Computed properties of V8Nb (I4/mmm)

This crystal was modelled from V8Mo (I4/mmm) by replacing Mo by Nb.

Method
Structure relaxed by r2SCAN in the program VASP. Relaxed separately: PBEsol (Quantum ESPRESSO) and the machine-learned potential MACE-MPA-0.

Computing times, on virtual CPUs of a shared Intel Xeon server
Method | k-points | One run
r2SCAN (VASP) | 11×11×11 | not given
r2SCAN (GPAW) | 11×11×11 | 28 min on 8 CPUs
PBEsol (Quantum ESPRESSO) | 11×11×11 | not given
MACE-MPA-0 | n/a | under 1 s on 1 CPU
One run is the wall time to compute the 9-atom cell from scratch, at fixed geometry with those k-points, plus any analysis of its bands, orbitals and charges, which differs between methods.

The density of states is a broadened average over interpolated bands, and can be 20% or more from the value at the Fermi level itself.

Structure
data_V8Nb
_symmetry_space_group_name_H-M 'I4/mmm'
_symmetry_Int_Tables_number 139
_cell_length_a 9.096
_cell_length_b 9.096
_cell_length_c 3.014
_cell_angle_alpha 90
_cell_angle_beta 90
_cell_angle_gamma 90
loop_
_atom_site_label
_atom_site_fract_x
_atom_site_fract_y
_atom_site_fract_z
V1 0.3258 0.3258 0
V2 0 0.339 0
Nb1 0 0 0

Properties
Property | r2SCAN | PBEsol | MACE-MPA-0
Formation energy (eV/atom) | 0.018 | 0.017 | 0.021
Volume per atom (Å³) | 13.86 | 13.49 | 13.88
Bulk modulus (GPa) | n/a | n/a | 168
Density of states at E_F (states/eV per atom) | 1.55 | 1.59 | n/a

It has no band gap in r2SCAN, and the states at the Fermi level are mainly V d.

Stability
At 0 K, MACE-MPA-0 finds no imaginary vibration in a supercell of 18 atoms.